Relaxed structures: OsB2

Hydrostatic pressure was applied to OsB2. The atoms and the lattice relaxed at each pressure.

OsB2 (Pmmn), at 4 GPa, relaxed in r2SCAN (VASP):
{"group": "Pmmn", "origin": 2, "cell": {"a": 2.867, "b": 4.674, "c": 4.068}, "sites": [["B", "4e", 0.25, 0.0559, 0.6385], ["Os", "2a", 0.25, 0.25, 0.1554]]}

OsB2 (Pmmn), at 8 GPa, relaxed in r2SCAN (VASP):
{"group": "Pmmn", "origin": 2, "cell": {"a": 2.854, "b": 4.656, "c": 4.056}, "sites": [["B", "4e", 0.25, 0.056, 0.6382], ["Os", "2a", 0.25, 0.25, 0.1545]]}

OsB2 (Pmmn), at 12 GPa, relaxed in r2SCAN (VASP):
{"group": "Pmmn", "origin": 2, "cell": {"a": 2.841, "b": 4.638, "c": 4.044}, "sites": [["B", "4e", 0.25, 0.0562, 0.6378], ["Os", "2a", 0.25, 0.25, 0.1537]]}
